Relaxed structures: Y3BiO7

In Y3BiO7, one O atom in 28 (site 3 of 4) was replaced by S or As. All runs used one cell of 44 atoms, in which the atoms and the lattice relaxed.

S substituting for O (site 3 of 4) in Y3BiO7 (Cmcm), 1 in 28, relaxed in r2SCAN (VASP):
44
Lattice="-7.6974 0.0001 -0.0108 3.8596 -5.3546 7.6266 3.8594 5.3544 7.6265" pbc="T T T"
O -3.851 0.942 1.9
O -2.325 -1.411 3.567
O -5.453 -1.335 3.562
Y 0.052 -0.06 3.777
Bi -3.85 0.007 3.788
O -5.455 1.345 4.024
O -2.199 1.284 3.992
Y -1.624 2.704 5.649
O -3.838 -3.778 5.701
Y -2.043 -2.507 5.676
Y 2.064 -2.507 5.737
O 0.011 -1.468 5.707
O -3.838 -0.857 5.701
O 0.011 1.296 5.706
S -3.837 3.906 5.701
Y 1.646 2.704 5.764
O 1.638 -4.052 7.41
O -1.557 -3.954 7.394
O -2.221 1.345 7.378
O 2.222 1.284 7.421
Bi 0.019 -5.349 7.623
Y -0.03 -0.06 7.636
Bi -3.825 0.007 7.614
Y -3.609 -5.149 7.725
O 2.347 -1.412 7.846
O -2.223 -1.335 7.84
O 1.331 3.815 7.893
O -1.621 4.102 7.876
Y 1.841 -2.837 9.529
O 0.069 -1.423 9.517
O 3.873 0.942 9.513
O -0.06 1.455 9.467
Y 2.04 2.518 9.51
Y -2.082 2.593 9.458
O 3.813 3.932 9.522
O 3.941 -3.9 9.572
Y -1.734 -2.761 9.571
O 2.551 -1.54 11.146
O 5.503 -1.253 11.163
Y -0.208 0.205 11.303
Bi 3.862 0.006 11.416
O 2.244 1.303 11.63
O 5.438 1.401 11.645
O 3.87 -0.901 13.333

S substituting for O (site 3 of 4) in Y3BiO7 (Cmcm), 1 in 28, relaxed in PBEsol (VASP):
44
Lattice="-7.6559 0 -0.0106 3.8385 -5.3276 7.5947 3.8386 5.3277 7.5947" pbc="T T T"
O -3.828 0.966 1.892
O -5.434 -1.335 3.549
O -2.287 -1.401 3.557
Y 0.044 -0.06 3.76
Bi -3.829 0.01 3.773
O -5.446 1.339 4.003
O -2.17 1.284 3.971
Y -1.612 2.691 5.628
O -3.817 -3.774 5.677
Y -2.033 -2.494 5.656
Y 2.054 -2.494 5.71
O 0.011 -1.467 5.683
O -3.817 -0.884 5.677
O 0.011 1.278 5.683
Y 1.634 2.691 5.737
S -3.817 3.881 5.678
O 1.646 -4.025 7.38
O -1.567 -3.927 7.372
O -2.188 1.339 7.352
O 2.192 1.284 7.394
Bi 0.019 -5.32 7.592
Y -0.022 -0.061 7.605
Bi -3.805 0.01 7.582
Y -3.591 -5.125 7.693
O 2.309 -1.401 7.808
O -2.2 -1.335 7.806
O -1.631 4.078 7.833
O 1.335 3.788 7.856
O -0.056 1.451 9.429
Y -2.069 2.579 9.417
O 3.916 -3.876 9.532
Y 1.83 -2.823 9.486
Y -1.727 -2.748 9.533
O 0.067 -1.41 9.482
O 3.85 0.967 9.473
Y 2.031 2.505 9.474
O 3.794 3.918 9.478
O 2.525 -1.539 11.103
O 5.491 -1.25 11.128
Y -0.204 0.203 11.257
Bi 3.841 0.007 11.368
O 2.214 1.302 11.58
O 5.428 1.4 11.588
O 3.849 -0.918 13.277
